Relaxed structures: Ga4NP3

One point defect at a time was put into Ga4NP3: P-on-N antisite; P vacancy (site 1 of 2); P interstitial. The perfect cell has 32 atoms. Its lattice was held, and the atoms relaxed.

Ga4NP3 (P-4m2), relaxed in r2SCAN:
{"group": "P-4m2", "cell": {"a": 3.704, "c": 10.331}, "sites": [["Ga", "2g", 0, 0.5, 0.0933], ["Ga", "2g", 0, 0.5, 0.6362], ["N", "1b", 0.5, 0.5, 0], ["P", "1c", 0.5, 0.5, 0.5], ["P", "2e", 0, 0, 0.2287]]}

Ga4NP3 (P-4m2), relaxed in r2SCAN+D4:
{"group": "P-4m2", "cell": {"a": 3.69, "c": 10.286}, "sites": [["Ga", "2g", 0, 0.5, 0.093], ["Ga", "2g", 0, 0.5, 0.6363], ["N", "1b", 0.5, 0.5, 0], ["P", "1c", 0.5, 0.5, 0.5], ["P", "2e", 0, 0, 0.2286]]}

A neutral P-on-N antisite in Ga4NP3 (P-4m2), 32-atom cell, relaxed in r2SCAN:
{"group": "I-4m2", "cell": {"a": 7.408, "c": 20.661}, "sites": [["Ga", "8i", 0, 0.2421, 0.6862], ["Ga", "8i", 0, 0.2467, 0.4531], ["Ga", "8i", 0, 0.2533, 0.1804], ["Ga", "8i", 0, 0.2787, 0.9458], ["N", "2b", 0, 0, 0.5], ["N", "4f", 0, 0.5, 0.5005], ["P", "2a", 0, 0, 0], ["P", "2c", 0, 0.5, 0.25], ["P", "2d", 0, 0.5, 0.75], ["P", "4e", 0, 0, 0.2446], ["P", "16j", 0.2435, 0.2442, 0.6169]]}

A neutral P-on-N antisite in Ga4NP3 (P-4m2), 32-atom cell, relaxed in PBE:
{"group": "I-4m2", "cell": {"a": 7.482, "c": 20.902}, "sites": [["Ga", "8i", 0, 0.2423, 0.6862], ["Ga", "8i", 0, 0.2463, 0.4527], ["Ga", "8i", 0, 0.2532, 0.1805], ["Ga", "8i", 0, 0.2786, 0.9458], ["N", "2b", 0, 0, 0.5], ["N", "4f", 0, 0.5, 0.5005], ["P", "2a", 0, 0, 0], ["P", "2c", 0, 0.5, 0.25], ["P", "2d", 0, 0.5, 0.75], ["P", "4e", 0, 0, 0.2447], ["P", "16j", 0.2436, 0.2445, 0.6171]]}

A neutral P-on-N antisite in Ga4NP3 (P-4m2), 32-atom cell, relaxed in r2SCAN+D4:
{"group": "I-4m2", "cell": {"a": 7.381, "c": 20.572}, "sites": [["Ga", "8i", 0, 0.242, 0.6862], ["Ga", "8i", 0, 0.2469, 0.4533], ["Ga", "8i", 0, 0.2535, 0.1803], ["Ga", "8i", 0, 0.2787, 0.9458], ["N", "2b", 0, 0, 0.5], ["N", "4f", 0, 0.5, 0.5004], ["P", "2a", 0, 0, 0], ["P", "2c", 0, 0.5, 0.25], ["P", "2d", 0, 0.5, 0.75], ["P", "4e", 0, 0, 0.2444], ["P", "16j", 0.2434, 0.2439, 0.6169]]}

A neutral P vacancy (site 1 of 2) in Ga4NP3 (P-4m2), 32-atom cell, relaxed in r2SCAN:
{"group": "I-4m2", "cell": {"a": 7.408, "c": 20.661}, "sites": [["Ga", "8i", 0, 0.2461, 0.9522], ["Ga", "8i", 0, 0.2498, 0.6818], ["Ga", "8i", 0, 0.2508, 0.4542], ["Ga", "8i", 0, 0.2634, 0.1845], ["N", "2a", 0, 0, 0], ["N", "2b", 0, 0, 0.5], ["N", "4f", 0, 0.5, 0.502], ["P", "2d", 0, 0.5, 0.75], ["P", "4e", 0, 0, 0.2499], ["P", "16j", 0.247, 0.2523, 0.3844]]}

A neutral P vacancy (site 1 of 2) in Ga4NP3 (P-4m2), 32-atom cell, relaxed in PBE:
{"group": "I-4m2", "cell": {"a": 7.482, "c": 20.902}, "sites": [["Ga", "8i", 0, 0.2459, 0.9519], ["Ga", "8i", 0, 0.2499, 0.6819], ["Ga", "8i", 0, 0.2508, 0.4538], ["Ga", "8i", 0, 0.2635, 0.1849], ["N", "2a", 0, 0, 0], ["N", "2b", 0, 0, 0.5], ["N", "4f", 0, 0.5, 0.5021], ["P", "2d", 0, 0.5, 0.75], ["P", "4e", 0, 0, 0.25], ["P", "16j", 0.247, 0.2524, 0.3841]]}

A neutral P vacancy (site 1 of 2) in Ga4NP3 (P-4m2), 32-atom cell, relaxed in r2SCAN+D4:
{"group": "I-4m2", "cell": {"a": 7.381, "c": 20.572}, "sites": [["Ga", "8i", 0, 0.2456, 0.9519], ["Ga", "8i", 0, 0.2496, 0.6817], ["Ga", "8i", 0, 0.2509, 0.4544], ["Ga", "8i", 0, 0.2656, 0.1852], ["N", "2a", 0, 0, 0], ["N", "2b", 0, 0, 0.5], ["N", "4f", 0, 0.5, 0.5024], ["P", "2d", 0, 0.5, 0.75], ["P", "4e", 0, 0, 0.2499], ["P", "16j", 0.2466, 0.2529, 0.3842]]}

A neutral P interstitial in Ga4NP3 (P-4m2), 32-atom cell, spin-polarized, relaxed in r2SCAN:
33
Lattice="0 0 -7.408 -7.408 0 0 3.704 10.3306 -3.704" pbc="T T T"
Ga -3.757 6.505 -9.396
Ga 0.078 6.438 -9.216
Ga -1.871 9.138 -7.834
P -3.802 7.886 -7.568
Ga 1.815 9.36 -7.451
P 0.003 2.418 -7.412
Ga -5.5 3.74 -7.404
P 0.012 7.898 -7.425
P -3.58 2.495 -7.28
Ga -1.782 3.892 -7.334
P -2.369 10.19 -5.938
N -5.538 0.039 -5.595
N -1.858 0.003 -5.571
Ga -0.03 0.973 -5.593
P 1.846 5.169 -5.568
Ga -3.737 6.627 -5.634
N 1.772 10.31 -5.56
Ga -3.669 1.001 -5.526
P -1.878 5.286 -5.528
Ga 0.007 6.591 -5.51
P -0.145 2.443 -3.804
P -3.625 8.008 -3.77
Ga -5.627 3.712 -3.747
Ga -1.973 3.829 -3.748
Ga 1.891 9.347 -3.691
P -3.766 2.338 -3.641
P 0.139 7.85 -3.599
Ga -1.672 9.242 -3.425
Ga -0.437 1.184 -1.895
P -5.528 5.041 -1.885
P -1.857 5.17 -1.857
Ga -3.468 1.108 -1.694
N -4.913 0.06 -1.139

A neutral P interstitial in Ga4NP3 (P-4m2), 32-atom cell, spin-polarized, relaxed in PBE:
33
Lattice="0 0 -7.4816 -7.4816 0 0 3.7408 10.451 -3.7408" pbc="T T T"
Ga -3.794 6.589 -9.491
Ga 0.076 6.517 -9.318
Ga -1.88 9.257 -7.911
P -3.829 7.978 -7.638
P 0.002 2.445 -7.49
Ga -5.558 3.789 -7.478
P 0.015 7.985 -7.507
Ga 1.837 9.458 -7.532
P -3.622 2.524 -7.367
Ga -1.802 3.932 -7.413
P -2.445 10.212 -5.957
Ga -3.767 6.7 -5.687
N -1.871 0.005 -5.627
N -5.583 0.054 -5.641
Ga -3.691 1.031 -5.582
Ga -0.031 0.996 -5.645
P 1.866 5.232 -5.623
P -1.892 5.337 -5.583
Ga 0.006 6.665 -5.574
N 1.772 10.43 -5.619
P -0.127 2.468 -3.829
Ga -5.672 3.764 -3.783
Ga -1.975 3.872 -3.775
P -3.648 8.106 -3.81
P -3.793 2.377 -3.68
Ga 1.915 9.451 -3.73
P 0.138 7.946 -3.646
Ga -1.678 9.366 -3.447
Ga -0.448 1.185 -1.912
P -5.582 5.108 -1.903
P -1.877 5.235 -1.873
Ga -3.524 1.114 -1.724
N -5.003 0.088 -1.152

A neutral P interstitial in Ga4NP3 (P-4m2), 32-atom cell, spin-polarized, relaxed in r2SCAN+D4:
33
Lattice="0 0 -7.3809 -7.3809 0 0 3.6905 10.286 -3.6905" pbc="T T T"
Ga -3.745 6.477 -9.368
Ga 0.08 6.408 -9.18
Ga -1.863 9.094 -7.804
P -3.792 7.852 -7.545
P 0.008 2.404 -7.385
Ga -5.475 3.721 -7.377
P 0.015 7.863 -7.396
Ga 1.808 9.325 -7.422
Ga -1.768 3.877 -7.305
P -3.56 2.486 -7.249
P -2.367 10.135 -5.91
N -5.518 0.041 -5.571
N -1.851 0.003 -5.551
Ga -0.026 0.963 -5.573
Ga -3.725 6.6 -5.617
Ga -3.656 0.992 -5.506
P 1.838 5.147 -5.549
P -1.872 5.267 -5.506
Ga 0.008 6.565 -5.488
N 1.762 10.263 -5.542
P -0.147 2.432 -3.794
P -3.612 7.976 -3.76
Ga -5.609 3.694 -3.737
Ga -1.97 3.813 -3.734
Ga 1.885 9.312 -3.68
P -3.755 2.326 -3.63
P 0.142 7.817 -3.583
Ga -1.665 9.2 -3.409
Ga -0.438 1.182 -1.89
P -5.506 5.015 -1.88
P -1.851 5.148 -1.85
Ga -3.458 1.107 -1.688
N -4.901 0.069 -1.128
